Relaxed structures from a DFT study of Al on Si's site in GeSi (F-43m)

They can include metastable forms and reference structures, such as a clean host or a free molecule. Learned potentials proposed many of the starting structures, and made any amorphous part.

A periodic cell (AlGe27Si26, charge -1), relaxed in r2SCAN:
54
Lattice="-8.3202 0 8.3202 0 8.3202 8.3202 -8.3202 8.3202 0" pbc="T T T"
Ge -5.544 2.775 2.772
Ge -0.015 2.782 2.792
Ge -8.323 5.555 2.777
Ge -11.084 8.316 2.776
Ge -5.544 8.311 2.773
Si -4.157 4.173 4.159
Si -6.913 6.942 4.157
Si -9.709 9.728 4.165
Ge -5.557 5.552 5.541
Ge -8.32 8.316 5.539
Ge -11.09 11.091 5.545
Ge -8.315 2.768 5.563
Ge -13.863 8.315 5.553
Si -6.907 4.165 6.934
Si -9.699 6.931 6.937
Si -4.154 6.939 6.927
Si -12.47 9.727 6.925
Si -6.933 9.712 6.929
Si -9.704 12.494 6.932
Ge -11.075 2.769 8.322
Ge -5.521 2.783 8.298
Ge -8.313 5.53 8.323
Ge -13.861 5.554 8.317
Ge -11.097 8.316 8.317
Ge -5.544 8.319 8.318
Ge -8.318 11.096 8.32
Ge -11.089 13.872 8.33
Ge -8.321 16.624 8.317
Si -9.703 4.165 9.729
Si -12.48 6.943 9.724
Si -6.93 6.934 9.707
Al -15.252 9.731 9.7
Si -9.709 9.711 9.706
Si -4.152 9.711 9.707
Si -12.477 12.486 9.685
Si -6.932 12.494 9.707
Si -9.705 15.259 9.689
Ge -11.096 5.553 11.08
Ge -8.318 8.319 11.094
Ge -11.105 11.089 11.092
Ge -13.868 13.851 11.091
Si -9.709 6.939 12.483
Si -12.485 9.685 12.473
Si -6.929 9.712 12.485
Si -15.273 12.484 12.48
Si -9.701 12.472 12.479
Si -12.48 15.251 12.477
Ge -11.092 8.335 13.865
Ge -13.866 11.089 13.852
Ge -16.626 13.872 13.869
Ge -11.09 13.857 13.867
Si -9.697 9.683 15.26
Si -12.479 12.473 15.256
Si -15.269 15.26 15.255

A periodic cell (AlGe64Si63, charge -1), relaxed in r2SCAN:
128
Lattice="-11.0936 0 11.0936 0 11.0936 11.0936 -11.0936 11.0936 0" pbc="T T T"
Ge -5.544 2.774 2.775
Ge -0.016 2.789 2.791
Ge -8.318 5.551 2.776
Ge -11.09 8.329 2.771
Ge -13.856 11.095 2.771
Ge -8.303 11.077 2.792
Si -4.156 4.16 4.162
Si -6.93 6.938 4.164
Si -9.687 9.703 4.163
Si -12.481 12.498 4.162
Ge -5.547 5.545 5.546
Ge -13.866 8.319 5.545
Ge -2.773 8.32 5.546
Ge -11.092 11.094 5.537
Ge -8.319 2.773 5.55
Ge -8.329 8.314 5.553
Ge -13.871 13.858 5.551
Si -6.931 4.16 6.937
Si -9.706 6.931 6.934
Si -4.16 6.932 6.934
Si -12.476 9.709 6.93
Si -6.93 9.703 6.928
Si -15.254 12.481 6.932
Si -9.708 12.479 6.93
Si -12.483 15.256 6.927
Ge -11.09 2.769 8.332
Ge -13.866 5.544 8.321
Ge -8.326 5.552 8.315
Ge -16.643 8.32 8.322
Ge -11.096 8.318 8.321
Ge -5.548 8.32 8.32
Ge -19.416 11.095 8.332
Ge -13.868 11.092 8.32
Ge -8.318 11.091 8.316
Ge -16.636 13.858 8.316
Ge -11.097 13.868 8.315
Ge -5.548 13.867 8.321
Ge -13.866 16.638 8.321
Ge -8.319 16.639 8.321
Si -9.686 4.162 9.703
Si -12.475 6.926 9.712
Si -6.93 6.928 9.704
Si -15.257 9.709 9.711
Si -9.704 9.704 9.705
Si -4.156 9.703 9.704
Si -18.025 12.499 9.706
Si -12.481 12.481 9.705
Si -6.934 12.476 9.707
Si -15.26 15.256 9.704
Si -9.709 15.252 9.706
Si -12.484 18.032 9.703
Ge -13.856 2.77 11.096
Ge -8.303 2.791 11.077
Ge -11.091 5.533 11.097
Ge -19.416 8.33 11.097
Ge -13.866 8.318 11.092
Ge -8.319 8.315 11.092
Ge -16.651 11.094 11.096
Ge -11.095 11.091 11.092
Ge -5.543 11.091 11.092
Ge -0.015 11.079 11.079
Ge -13.872 13.869 11.09
Ge -8.32 13.867 11.094
Ge -16.636 16.646 11.103
Ge -11.098 16.643 11.09
Ge -5.546 16.639 11.092
Ge -13.871 19.409 11.103
Si -12.483 4.161 12.501
Si -15.253 6.931 12.481
Si -9.707 6.927 12.48
Si -18.025 9.704 12.5
Si -12.482 9.705 12.482
Si -6.933 9.705 12.478
Al -20.798 12.481 12.481
Si -15.256 12.479 12.479
Si -9.707 12.478 12.48
Si -4.157 12.478 12.48
Si -18.023 15.254 12.461
Si -12.481 15.252 12.478
Si -6.933 15.254 12.482
Si -15.253 18.027 12.48
Si -9.708 18.027 12.479
Si -12.48 20.797 12.462
Ge -13.872 5.551 13.861
Ge -16.635 8.314 13.858
Ge -11.096 8.315 13.868
Ge -13.872 11.09 13.869
Ge -8.319 11.092 13.868
Ge -16.65 13.863 13.865
Ge -11.094 13.867 13.868
Ge -19.416 16.626 13.864
Ge -13.867 16.64 13.868
Ge -16.641 19.412 13.869
Si -15.257 15.248 15.249
Si -18.032 18.02 15.249
Si -12.475 18.029 15.249
Si -15.249 20.803 15.248
Si -12.483 6.928 15.257
Si -15.259 9.703 15.257
Si -9.709 9.705 15.254
Si -18.023 12.46 15.257
Si -12.48 12.476 15.253
Si -6.932 12.48 15.255
Si -20.82 15.254 15.257
Si -9.704 15.254 15.254
Ge -16.634 11.102 16.647
Ge -11.096 11.091 16.644
Ge -19.416 13.863 16.631
Ge -13.866 13.868 16.64
Ge -22.178 16.645 16.645
Ge -16.641 16.639 16.64
Ge -11.096 16.639 16.641
Ge -19.412 19.412 16.64
Ge -16.64 22.183 16.641
Si -12.483 9.703 18.031
Si -15.252 12.48 18.028
Si -9.707 12.478 18.03
Si -18.031 15.248 18.023
Si -12.475 15.246 18.032
Si -20.801 18.026 18.028
Si -15.253 18.026 18.028
Si -18.032 20.803 18.032
Ge -13.872 11.101 19.409
Ge -22.178 19.409 19.409
Si -12.483 12.459 20.798
Si -15.249 15.247 20.805
Si -18.032 18.029 20.806
Si -20.819 20.798 20.8

A periodic cell (AlGe27Si26, charge -1), relaxed in HSE06:
54
Lattice="-8.3202 0 8.3202 0 8.3202 8.3202 -8.3202 8.3202 0" pbc="T T T"
Ge -5.544 2.775 2.772
Ge -0.015 2.782 2.792
Ge -8.323 5.555 2.777
Ge -11.084 8.316 2.776
Ge -5.544 8.311 2.773
Si -4.157 4.173 4.159
Si -6.913 6.942 4.157
Si -9.709 9.728 4.165
Ge -5.557 5.552 5.541
Ge -8.32 8.316 5.539
Ge -11.09 11.091 5.545
Ge -8.315 2.768 5.563
Ge -13.863 8.315 5.553
Si -6.907 4.165 6.934
Si -9.699 6.931 6.937
Si -4.154 6.939 6.927
Si -12.47 9.727 6.925
Si -6.933 9.712 6.929
Si -9.704 12.494 6.932
Ge -11.075 2.769 8.322
Ge -5.521 2.783 8.298
Ge -8.313 5.53 8.323
Ge -13.861 5.554 8.317
Ge -11.097 8.316 8.317
Ge -5.544 8.319 8.318
Ge -8.318 11.096 8.32
Ge -11.089 13.872 8.33
Ge -8.321 16.624 8.317
Si -9.703 4.165 9.729
Si -12.48 6.943 9.724
Si -6.93 6.934 9.707
Al -15.252 9.731 9.7
Si -9.709 9.711 9.706
Si -4.152 9.711 9.707
Si -12.477 12.486 9.685
Si -6.932 12.494 9.707
Si -9.705 15.259 9.689
Ge -11.096 5.553 11.08
Ge -8.318 8.319 11.094
Ge -11.105 11.089 11.092
Ge -13.868 13.851 11.091
Si -9.709 6.939 12.483
Si -12.485 9.685 12.473
Si -6.929 9.712 12.485
Si -15.273 12.484 12.48
Si -9.701 12.472 12.479
Si -12.48 15.251 12.477
Ge -11.092 8.335 13.865
Ge -13.866 11.089 13.852
Ge -16.626 13.872 13.869
Ge -11.09 13.857 13.867
Si -9.697 9.683 15.26
Si -12.479 12.473 15.256
Si -15.269 15.26 15.255

A periodic cell (AlGe27Si26, net moment 1 μB), relaxed in HSE06:
54
Lattice="-8.3202 0 8.3202 0 8.3202 8.3202 -8.3202 8.3202 0" pbc="T T T"
Ge -0.027 2.819 2.803
Ge -8.317 5.554 2.773
Ge -11.087 8.318 2.768
Ge -5.533 8.314 2.784
Si -4.161 4.162 4.156
Si -6.914 6.932 4.156
Si -9.706 9.703 4.161
Ge -2.771 2.781 5.545
Ge -11.09 5.542 5.547
Ge -5.55 5.557 5.54
Ge -8.313 8.318 5.543
Ge -8.317 2.771 5.554
Ge -13.868 8.318 5.55
Si -6.918 4.164 6.925
Si -9.703 6.93 6.933
Si -4.153 6.934 6.927
Si -12.475 9.704 6.931
Si -6.929 9.707 6.931
Si -9.702 12.48 6.935
Ge -11.083 2.77 8.319
Ge -5.513 2.819 8.291
Ge -8.316 5.545 8.321
Ge -13.864 5.555 8.319
Ge -2.766 5.557 8.323
Ge -11.094 8.318 8.324
Ge -5.543 8.321 8.318
Ge -0.01 8.312 8.307
Ge -8.316 11.094 8.321
Si -9.712 4.165 9.717
Si -12.48 6.931 9.722
Si -6.931 6.932 9.707
Al -15.253 9.716 9.704
Si -9.706 9.707 9.707
Si -4.156 9.706 9.705
Si -12.469 12.485 9.696
Si -6.93 12.483 9.706
Si -9.703 15.25 9.69
Ge -11.097 5.558 11.088
Ge -8.319 8.321 11.095
Ge -11.096 11.092 11.095
Ge -5.546 11.093 11.091
Ge -13.864 13.867 11.092
Si -9.71 6.934 12.484
Si -12.48 9.687 12.478
Si -6.932 9.705 12.482
Si -15.262 12.485 12.487
Si -9.701 12.475 12.479
Si -12.476 15.25 12.481
Ge -8.314 5.556 13.87
Ge -11.092 8.338 13.865
Ge -13.863 11.092 13.86
Si -9.703 9.686 15.253
Si -12.479 12.474 15.256
Si -15.269 15.25 15.254

A periodic cell (AlGe27Si26, charge -1), relaxed in DD-RSH-CAM:
54
Lattice="-8.3202 0 8.3202 0 8.3202 8.3202 -8.3202 8.3202 0" pbc="T T T"
Ge -5.544 2.775 2.772
Ge -0.015 2.782 2.792
Ge -8.323 5.555 2.777
Ge -11.084 8.316 2.776
Ge -5.544 8.311 2.773
Si -4.157 4.173 4.159
Si -6.913 6.942 4.157
Si -9.709 9.728 4.165
Ge -5.557 5.552 5.541
Ge -8.32 8.316 5.539
Ge -11.09 11.091 5.545
Ge -8.315 2.768 5.563
Ge -13.863 8.315 5.553
Si -6.907 4.165 6.934
Si -9.699 6.931 6.937
Si -4.154 6.939 6.927
Si -12.47 9.727 6.925
Si -6.933 9.712 6.929
Si -9.704 12.494 6.932
Ge -11.075 2.769 8.322
Ge -5.521 2.783 8.298
Ge -8.313 5.53 8.323
Ge -13.861 5.554 8.317
Ge -11.097 8.316 8.317
Ge -5.544 8.319 8.318
Ge -8.318 11.096 8.32
Ge -11.089 13.872 8.33
Ge -8.321 16.624 8.317
Si -9.703 4.165 9.729
Si -12.48 6.943 9.724
Si -6.93 6.934 9.707
Al -15.252 9.731 9.7
Si -9.709 9.711 9.706
Si -4.152 9.711 9.707
Si -12.477 12.486 9.685
Si -6.932 12.494 9.707
Si -9.705 15.259 9.689
Ge -11.096 5.553 11.08
Ge -8.318 8.319 11.094
Ge -11.105 11.089 11.092
Ge -13.868 13.851 11.091
Si -9.709 6.939 12.483
Si -12.485 9.685 12.473
Si -6.929 9.712 12.485
Si -15.273 12.484 12.48
Si -9.701 12.472 12.479
Si -12.48 15.251 12.477
Ge -11.092 8.335 13.865
Ge -13.866 11.089 13.852
Ge -16.626 13.872 13.869
Ge -11.09 13.857 13.867
Si -9.697 9.683 15.26
Si -12.479 12.473 15.256
Si -15.269 15.26 15.255

A periodic cell (AlGe27Si26, net moment 1 μB), relaxed in DD-RSH-CAM:
54
Lattice="-8.3202 0 8.3202 0 8.3202 8.3202 -8.3202 8.3202 0" pbc="T T T"
Ge -5.545 2.776 2.771
Ge -0.022 2.809 2.798
Ge -8.32 5.558 2.776
Ge -11.086 8.319 2.771
Si -4.158 4.162 4.159
Si -6.912 6.936 4.153
Si -9.705 9.708 4.161
Ge -2.771 2.776 5.545
Ge -11.089 5.542 5.547
Ge -5.553 5.56 5.538
Ge -8.315 8.318 5.54
Ge -8.316 2.772 5.56
Ge -13.866 8.318 5.551
Si -6.912 4.162 6.928
Si -9.7 6.927 6.936
Si -4.153 6.932 6.927
Si -12.475 9.707 6.931
Si -6.931 9.706 6.929
Si -9.704 12.481 6.933
Ge -11.078 2.773 8.32
Ge -5.516 2.809 8.294
Ge -8.314 5.539 8.322
Ge -13.861 5.557 8.318
Ge -11.095 8.318 8.322
Ge -5.543 8.323 8.318
Ge -0.002 8.315 8.314
Ge -8.317 11.096 8.321
Ge -11.085 13.879 8.325
Si -9.709 4.163 9.723
Si -12.482 6.936 9.724
Si -6.93 6.929 9.707
Al -15.254 9.724 9.701
Si -9.708 9.707 9.707
Si -4.153 9.706 9.706
Si -12.471 12.483 9.691
Si -6.932 12.486 9.707
Si -9.702 15.252 9.689
Ge -11.099 5.56 11.084
Ge -13.862 8.322 11.095
Ge -8.319 8.323 11.094
Ge -11.102 11.094 11.094
Ge -13.866 13.861 11.092
Si -9.71 6.933 12.484
Si -12.483 9.681 12.475
Si -6.931 9.706 12.484
Si -15.267 12.482 12.485
Si -9.701 12.469 12.479
Si -12.479 15.246 12.479
Ge -11.092 8.341 13.866
Ge -13.864 11.093 13.855
Ge -16.631 13.879 13.872
Si -9.699 9.68 15.258
Si -12.478 12.47 15.255
Si -15.269 15.252 15.256
